Relaxed structures: Mg2STe

In Mg2STe, every Mg atom was replaced by Cu or Hg. Each began in the structure of Mg2STe, and the atoms and the lattice relaxed within its symmetry.

Cu2STe (I-42d), relaxed in LDA (SIESTA) (doubtful: it relaxed to a cell whose proportions differ from the given one's by over 8%):
{"group": "I-42d", "cell": {"a": 5.254, "c": 11.433}, "sites": [["Cu", "8d", 0.1911, 0.75, 0.625], ["S", "4b", 0, 0, 0.5], ["Te", "4a", 0, 0, 0]]}

Hg2STe (I-42d), relaxed in LDA (SIESTA):
{"group": "I-42d", "cell": {"a": 6.037, "c": 12.197}, "sites": [["Hg", "8d", 0.213, 0.75, 0.625], ["S", "4b", 0, 0, 0.5], ["Te", "4a", 0, 0, 0]]}
